Relaxed structures: BaV3O8

In BaV3O8, every Ba atom was replaced by Ca or Sr. Each began in the structure of BaV3O8, and the atoms and the lattice relaxed within its symmetry.

BaV3O8 (P21/m), spin-polarized, relaxed in r2SCAN (VASP):
{"group": "P2_1/m", "cell": {"a": 7.428, "b": 5.538, "c": 8.217, "beta": 107.17}, "sites": [["Ba", "2e", 0.2135, 0.75, 0.4028], ["O", "2e", 0.1685, 0.75, 0.0714], ["O", "2e", 0.1707, 0.25, 0.5155], ["O", "2e", 0.1815, 0.25, 0.1876], ["O", "2e", 0.4331, 0.25, 0.9868], ["O", "4f", 0.1346, 0.0029, 0.7748], ["O", "4f", 0.475, 0.5023, 0.6994], ["V", "2e", 0.0713, 0.75, 0.8649], ["V", "2e", 0.2942, 0.25, 0.7194], ["V", "2e", 0.4164, 0.25, 0.1822]]}

CaV3O8 (P21/m), spin-polarized, unstable to distortion according to a learned potential, relaxed in PBEsol (Quantum ESPRESSO):
{"group": "P2_1/m", "cell": {"a": 7.393, "b": 5.518, "c": 7.825, "beta": 112.88}, "sites": [["Ca", "2e", 0.1784, 0.75, 0.3982], ["O", "2e", 0.0912, 0.25, 0.5038], ["O", "2e", 0.1646, 0.75, 0.1021], ["O", "2e", 0.2076, 0.25, 0.2081], ["O", "2e", 0.4491, 0.25, 0.9962], ["O", "4f", 0.1264, 0.0098, 0.7957], ["O", "4f", 0.4212, 0.5062, 0.6656], ["V", "2e", 0.0567, 0.75, 0.8736], ["V", "2e", 0.2657, 0.25, 0.7143], ["V", "2e", 0.4464, 0.25, 0.2055]]}

SrV3O8 (P21/m), spin-polarized, relaxed in PBEsol (Quantum ESPRESSO):
{"group": "P2_1/m", "cell": {"a": 7.378, "b": 5.492, "c": 8.003, "beta": 110.09}, "sites": [["O", "2e", 0.1241, 0.25, 0.5071], ["O", "2e", 0.1646, 0.75, 0.0876], ["O", "2e", 0.1962, 0.25, 0.1994], ["O", "2e", 0.4419, 0.25, 0.9916], ["O", "4f", 0.1305, 0.0074, 0.7857], ["O", "4f", 0.4461, 0.5025, 0.6815], ["Sr", "2e", 0.1955, 0.75, 0.4019], ["V", "2e", 0.0628, 0.75, 0.8702], ["V", "2e", 0.2766, 0.25, 0.7142], ["V", "2e", 0.4332, 0.25, 0.1938]]}
